Relaxed structures: Ga2AlN3

In Ga2AlN3, a fraction x of the N atoms was replaced by As. Every composition used one cell of 12 atoms with 6 of these sites, and the atoms and the lattice relaxed.

Ga2AlN3 (Pm), relaxed in PBEsol:
{"group": "Pm", "cell": {"a": 5.457, "b": 3.153, "c": 7.721, "beta": 90.04}, "sites": [["Al", "1a", 0.6652, 0, 0.331], ["Al", "1b", 0.5001, 0.5, 0.0021], ["Ga", "1a", 0.3356, 0, 0.6693], ["Ga", "1a", 0.9992, 0, 0.9998], ["Ga", "1b", 0.1684, 0.5, 0.3332], ["Ga", "1b", 0.8312, 0.5, 0.6645], ["N", "1a", 0.3406, 0, 0.9226], ["N", "1a", 0.6657, 0, 0.5757], ["N", "1a", 0.9937, 0, 0.252], ["N", "1b", 0.1677, 0.5, 0.5851], ["N", "1b", 0.5072, 0.5, 0.2481], ["N", "1b", 0.8255, 0.5, 0.9166]]}

Ga2AlAs2N (Pm), relaxed in PBEsol:
{"group": "Pm", "cell": {"a": 6.424, "b": 3.705, "c": 9.087, "beta": 90.53}, "sites": [["Al", "1a", 0.6255, 0, 0.3096], ["Al", "1b", 0.5473, 0.5, 0.0254], ["As", "1a", 0.3371, 0, 0.9374], ["As", "1a", 0.6706, 0, 0.5768], ["As", "1a", 0.9932, 0, 0.2393], ["As", "1b", 0.1588, 0.5, 0.58], ["Ga", "1a", 0.34, 0, 0.6782], ["Ga", "1a", 0.9585, 0, 0.9777], ["Ga", "1b", 0.214, 0.5, 0.3084], ["Ga", "1b", 0.8207, 0.5, 0.7027], ["N", "1b", 0.5191, 0.5, 0.243], ["N", "1b", 0.8151, 0.5, 0.9215]]}

Ga2AlAs3 (Pm), relaxed in PBEsol:
{"group": "Pm", "cell": {"a": 6.938, "b": 4.006, "c": 9.813, "beta": 90.0}, "sites": [["Al", "1a", 0.6662, 0, 0.3337], ["Al", "1b", 0.4993, 0.5, 0.9998], ["As", "1a", 0.3334, 0, 0.9161], ["As", "1a", 0.6671, 0, 0.5839], ["As", "1a", 0.9998, 0, 0.2498], ["As", "1b", 0.1666, 0.5, 0.583], ["As", "1b", 0.4999, 0.5, 0.2501], ["As", "1b", 0.8335, 0.5, 0.9171], ["Ga", "1a", 0.0007, 0, 0.9997], ["Ga", "1a", 0.3333, 0, 0.6663], ["Ga", "1b", 0.1664, 0.5, 0.3332], ["Ga", "1b", 0.8338, 0.5, 0.6673]]}
